Monoclinic CoPtSi2 from first principles

The starting structure is that of PtSi (Pnma), with 1/2 of the Pt replaced by Co in one ordered arrangement.

PBEsol: plane-wave DFT (VASP), gave the structure
PET-OMat-S: machine-learned potential, relaxed for itself
r2SCAN: meta-GGA DFT (VASP), at the PBEsol geometry

Computing times, on virtual CPUs of a shared server
Method | k-points | One run
PBEsol (VASP) | 7×10×3 | 3.6 min on 4 CPUs
r2SCAN (VASP) | 7×10×3 | 7.4 min on 8 CPUs
PET-OMat-S | n/a | under 1 s on 1 CPU
One run is the wall time to compute the 16-atom cell from scratch, at fixed geometry with those k-points, plus any analysis of its bands, orbitals and charges, which differs between methods.

The density of states is a broadened average over interpolated bands, and can be 20% or more from the value at the Fermi level itself. The properties listed below are for a state with no moment on Co.

The crystal is monoclinic (Pm). Its primitive cell in extended XYZ format, in Å:
16
Lattice="5.2465 0 -0.0127 0 3.3971 0 -0.0265 0 11.7604" pbc="T T T"
Si 3.75 0 0.53
Si 1.62 1.699 5.155
Si 0.838 0 2.539
Si 4.314 1.699 3.473
Si 3.517 0 6.117
Si 1.502 1.699 11.371
Si 0.886 0 8.428
Si 4.374 1.699 9.37
Co 2.62 0 4.067
Co 0.008 0 4.671
Co 5.207 1.699 1.187
Co 0.021 0 10.619
Pt 2.583 1.699 1.825
Pt 2.641 0 10.059
Pt 2.633 1.699 7.655
Pt -0.001 1.699 6.929

Method | Formation energy (eV/atom) | Volume per atom (Å³) | Bulk modulus (GPa) | Density of states within 0.4 eV of E_F (states/eV per atom)
PBEsol | −0.717 | 13.10 | n/a | 0.26
PET-OMat-S | −0.610 | 13.52 | 183 | n/a
r2SCAN | n/a | n/a | n/a | 0.21

It has no band gap in PBEsol.

At 0 K, PET-OMat-S finds no imaginary vibration in a supercell of 64 atoms.